Relaxed structures: ScInN2

The amount of Se in ScInN2 was varied, by putting it in place of one N atom (site 4 of 4) in cells of 24 and 12 atoms. In each cell the atoms and the lattice relaxed.

Se substituting for N (site 4 of 4) in ScInN2 (P2/m), 8.33% Se, relaxed in r2SCAN (VASP):
24
Lattice="5.7304 3.3097 0.0092 -5.7304 3.3097 -0.0092 0.0131 3.3097 8.1307" pbc="T T T"
Sc 0.155 1.655 0.143
In 2.781 3.203 0.15
In -2.95 3.417 0.141
N -0.889 3.315 1.347
N -0.889 6.614 1.347
N -3.868 4.965 1.433
N 1.842 4.965 1.379
In 3.8 4.965 2.649
Sc 0.952 3.377 2.746
Sc 0.952 6.552 2.746
In -1.849 4.965 2.768
N 0.004 1.655 3.985
N -2.845 3.3 4.034
N 2.885 3.319 4.043
N 0.062 4.965 4.045
Sc -0.864 3.187 5.265
In -3.969 4.965 5.286
Sc -0.864 6.742 5.265
In 1.942 4.965 5.475
N -1.827 8.274 6.738
N 0.889 3.32 6.802
Se -1.898 4.965 6.759
N 0.889 6.609 6.802
Sc -0.03 8.274 8.082

Se substituting for N (site 4 of 4) in ScInN2 (P2/m), 8.33% Se, relaxed in PBEsol (VASP):
24
Lattice="5.7045 3.291 0.0121 -5.7045 3.291 -0.0121 0.0172 3.291 8.0853" pbc="T T T"
Sc 0.163 1.646 0.135
In -2.939 3.398 0.144
In 2.765 3.184 0.156
N -0.873 3.296 1.333
N -0.873 6.577 1.333
N -3.862 4.937 1.439
N 1.821 4.937 1.377
In 3.786 4.937 2.633
Sc 0.952 3.358 2.731
Sc 0.952 6.515 2.731
In -1.833 4.937 2.755
N 0.004 1.646 3.956
N -2.829 3.282 4.013
N 2.876 3.3 4.025
N 0.069 4.937 4.025
Sc -0.857 3.168 5.229
Sc -0.856 6.705 5.229
In -3.957 4.937 5.26
In 1.94 4.937 5.445
Se -1.882 4.937 6.718
N -1.796 8.228 6.685
N 0.875 3.304 6.768
N 0.875 6.569 6.768
Sc -0.035 8.228 8.036

Se substituting for N (site 4 of 4) in ScInN2 (P2/m), 16.7% Se, relaxed in r2SCAN (VASP):
12
Lattice="0 3.2929 0 6.3135 0 0.3143 -0.457 0 -8.3115" pbc="T T T"
Sc -0.231 1.646 -8.27
In 2.921 0 -7.423
N 1.38 1.646 -6.903
N 5.145 0 -6.665
Sc 0.682 0 -5.6
In 4.114 1.646 -5.11
N 2.664 0 -4.27
N 6.038 1.646 -3.896
In 1.814 1.646 -2.855
Sc 5.502 0 -2.572
N 0.703 0 -1.535
Se 3.95 1.646 -1.194

Se substituting for N (site 4 of 4) in ScInN2 (P2/m), 16.7% Se, relaxed in PBEsol (VASP):
12
Lattice="0 3.2743 0 6.2833 0 0.3165 -0.4609 0 -8.2459" pbc="T T T"
Sc -0.24 1.637 -8.208
In 2.897 0 -7.361
N 1.355 1.637 -6.841
N 5.118 0 -6.606
Sc 0.674 0 -5.56
In 4.104 1.637 -5.063
N 2.648 0 -4.254
N 6.017 1.637 -3.855
In 1.798 1.637 -2.837
Sc 5.482 0 -2.548
N 0.693 0 -1.503
Se 3.927 1.637 -1.189
